Crystal record: Ti2N2FBr (Pmm2)

This crystal was modelled from Ti2N2ClBr (Pmm2; itself made from TiNCl by substitution) by replacing Cl by F.

We optimised the atoms and lattice with plane-wave PBE+D3(BJ) in VASP, keeping the symmetry. We then ran G0W0@PBE (ABINIT) and PBEsol+U (Quantum ESPRESSO; U = 3 eV on Ti 3d with atomic projectors) on the result.

Computing times, on virtual CPUs of a shared server
Method | k-points | One run
PBE+D3(BJ) (VASP) | 7×6×3 | not given
PBEsol+U (Quantum ESPRESSO) | 7×6×3 | 3.7 min on 1 CPU
r2SCAN (Quantum ESPRESSO) | 7×6×3 | 5.4 min on 2 CPUs
G0W0@PBE (ABINIT) | 3×3×2 | not given
One run is the wall time to compute the 6-atom cell from scratch, at fixed geometry with those k-points, plus any analysis of its bands, orbitals and charges, which differs between methods.

The G0W0@PBE gap is rough, as its k-mesh is coarse. The formation energy's elemental references include the Br2 molecule.

Property | Method and value
Band gap (eV) | PBE+D3(BJ) gives 0.59, G0W0@PBE gives 1.55, PBEsol+U gives 0.86
Formation energy (eV/atom) | PBE+D3(BJ) gives −1.842
Volume per atom (Å³) | PBE+D3(BJ) gives 14.82
Harmonic-mean electron mass (m_e) | PBEsol+U gives 0.573
Harmonic-mean hole mass (m_e) | PBEsol+U gives 0.35

In PBE+D3(BJ) the gap is direct; the valence edge is mainly N p; the conduction edge is mainly Ti d.

At 0 K, PBE+D3(BJ) finds it unstable, with imaginary vibration at the zone centre (down to 132i cm⁻¹).

The crystal is orthorhombic (Pmm2). Its primitive cell in JSON:
{"lattice_angstrom": [[3.1862, 0.0, 0.0], [0.0, 3.9387, 0.0], [0.0, 0.0, 7.0862]], "species": ["N", "N", "F", "Ti", "Ti", "Br"], "fractional": [[0.0, 0.0, 0.9523], [0.5, 0.5, 0.076], [0.0, 0.0, 0.3145], [0.5, 0.0, 0.1267], [0.0, 0.5, 0.9061], [0.5, 0.5, 0.6245]]}